Computed properties of CI3F3Si (C2/m)

CI3F3Si was derived from CCl3F3Si (C2/m) by replacing Cl by I.

Method
Structure relaxed by HSE06+D3 in the program VASP. Also run on that structure: r2SCAN+SOC (our DFT code). Relaxed separately: r2SCAN+D3(BJ) (our DFT code) and the machine-learned potential SevenNet-l3i5+D3(BJ).

Computing times, on virtual CPUs of a shared AMD EPYC server
Method | k-points | One run
HSE06+D3 (VASP) | 3×3×3 | not given
r2SCAN+D3(BJ) (our DFT code) | 4×4×4 | 93 s on 2 CPUs
r2SCAN+SOC (our DFT code) | 4×4×4 | 1.7 min on 6 CPUs
SCAN+rVV10 (VASP) | 4×4×4 | not given
Hartree-Fock (VASP) | 2×2×2 | not given
HSE06+BSE (VASP) | 3×3×4 | not given
SevenNet-l3i5+D3(BJ) | n/a | under 1 s on 1 CPU
One run is the wall time to compute the 16-atom cell from scratch, at fixed geometry with those k-points, plus any analysis of its bands, orbitals and charges, which differs between methods. Semilocal runs correct the energies, forces and stresses of HSE06+D3 (VASP) for a coarse k-mesh, and a single run's time leaves them out. The time of a method with +BSE in its name includes its semilocal bands and screening, but not the run whose gap it borrows.

The formation energy's elemental references include diamond-cubic C and the I2 molecule. HSE06+D3 (VASP): In tests on layered crystals, this functional mostly had a layer's own lattice within 1%, but put the layers 2 to 3% too far apart. The HSE06+D3 k-mesh is coarse, which can put its gap about 0.05 eV off.

Structure
data_CI3F3Si
_symmetry_space_group_name_H-M 'C2/m'
_symmetry_Int_Tables_number 12
_cell_length_a 12.682
_cell_length_b 10.901
_cell_length_c 7.344
_cell_angle_alpha 90
_cell_angle_beta 99.68
_cell_angle_gamma 90
loop_
_atom_site_label
_atom_site_fract_x
_atom_site_fract_y
_atom_site_fract_z
C1 0.6515 0 0.1919
F1 0.0987 0.4004 0.2387
F2 0.641 0 0.0055
Si1 0.1989 0 0.6889
I1 0.2003 0 0.3614
I2 0.3815 0.3168 0.211

Si has 1 C at 1.95 and 3 I at 2.41 Å.

Properties
Property | HSE06+D3 | r2SCAN+D3(BJ) | r2SCAN+SOC | SevenNet-l3i5+D3(BJ)
Band gap (eV) | 4.08 | 3.30 | 3.30 | n/a
Formation energy (eV/atom) | n/a | −1.213 | n/a | −1.142
Volume per atom (Å³) | 31.27 | 29.31 | n/a | 27.85
Harmonic-mean electron mass (m_e) | 1.112 | 1.142 | 1.186 | n/a
Harmonic-mean hole mass (m_e) | n/a | 1.67 | 2.10 | n/a
Highest TO phonon at Γ (cm⁻¹) | n/a | n/a | n/a | 1072

Hartree-Fock typically makes a semiconductor's gap 5.9 eV too wide. Hartree-Fock in the program VASP disagrees on the band gap, giving 10.29 eV. Excitons were added by the Bethe-Salpeter equation (HSE06+BSE, in VASP), on r2SCAN bands moved rigidly to the gap of HSE06+D3. In tests, such excitons' binding energies lay 10 to 90% above those of published calculations. The ions are held still. In a polar crystal their screening weakens the real binding, at times severalfold if it is well under 1 eV. In HSE06+BSE, the lowest direct exciton's binding energy is 1.83 eV. The binding energy counts from the smallest direct gap, and that exciton is dark or weak.

Stability
At 0 K, rVV10 in our DFT code finds a vibration that is very soft or unstable.